Relaxed structures: WMoSi4

Films of WMoSi4 with (110) faces were cut to different thicknesses. Each has the bulk's composition, and bare surfaces. Indices refer to the conventional cell of the ordered crystal (Cmme). On the tetragonal axes of the simpler crystal in which Mo and W aren't told apart, (110) is of the type {112}. The in-plane lattice was held at the bulk's, and all atoms relaxed.

WMoSi4 (Cmme), relaxed in PBE (GPAW):
{"group": "Cmme", "cell": {"a": 4.563, "b": 7.877, "c": 9.124}, "sites": [["Mo", "4g", 0, 0.25, 0.1246], ["Si", "8m", 0, 0.0847, 0.3745], ["Si", "8m", 0, 0.085, 0.8755], ["W", "4g", 0, 0.25, 0.6254]]}

The (110) surface of WMoSi4 (Cmme), 3.9 Å film, relaxed in PBE (GPAW):
12
Lattice="9.1241 0 0 0 4.5517 0 0 0 16.2771" pbc="T T F"
Si 3.394 0.108 6.215
Si 7.859 4.432 6.575
Mo 1.092 0.548 7.115
W 5.565 0.476 7.422
Si 3.304 1.812 7.826
Si 1.091 2.858 8.101
Si 8.033 1.67 8.176
Si 5.82 2.716 8.451
W 3.559 4.052 8.855
Mo 8.033 3.98 9.162
Si 1.265 0.096 9.702
Si 5.73 4.42 10.062

The (110) surface of WMoSi4 (Cmme), 5.9 Å film, relaxed in PBE (GPAW):
18
Lattice="9.1241 0 0 0 4.5517 0 0 0 18.2498" pbc="T T F"
Si 3.429 4.429 6.404
Si 7.973 4.411 6.425
Mo 1.147 0.491 7.288
W 5.694 0.494 7.297
Si 3.411 1.723 7.843
Si 7.994 1.72 7.847
Si 1.128 2.811 8.419
Si 5.718 2.812 8.406
W 3.429 3.968 9.125
Mo 7.98 3.968 9.125
Si 1.128 0.573 9.831
Si 5.718 0.572 9.843
Si 3.411 1.66 10.406
Si 7.994 1.664 10.403
Mo 1.147 2.893 10.961
W 5.694 2.89 10.952
Si 3.429 3.507 11.846
Si 7.973 3.525 11.824

The (110) surface of WMoSi4 (Cmme), 7.9 Å film, relaxed in PBE (GPAW):
24
Lattice="9.1241 0 0 0 4.5517 0 0 0 20.2225" pbc="T T F"
Si 3.428 4.374 6.407
Si 7.975 4.366 6.424
Mo 1.143 0.476 7.25
W 5.699 0.474 7.261
Si 3.414 1.709 7.826
Si 7.991 1.698 7.844
Si 1.133 2.799 8.4
Si 5.711 2.799 8.395
W 3.424 3.963 9.153
Mo 7.982 3.958 9.161
Si 1.134 0.544 9.778
Si 5.709 0.543 9.791
Si 3.415 1.697 10.432
Si 7.99 1.696 10.444
Mo 1.142 2.834 11.061
W 5.7 2.828 11.07
Si 3.413 3.993 11.827
Si 7.991 3.992 11.823
Si 1.133 0.542 12.378
Si 5.71 0.531 12.396
W 3.425 1.765 12.962
Mo 7.981 1.764 12.972
Si 1.149 2.426 13.798
Si 5.696 2.417 13.815
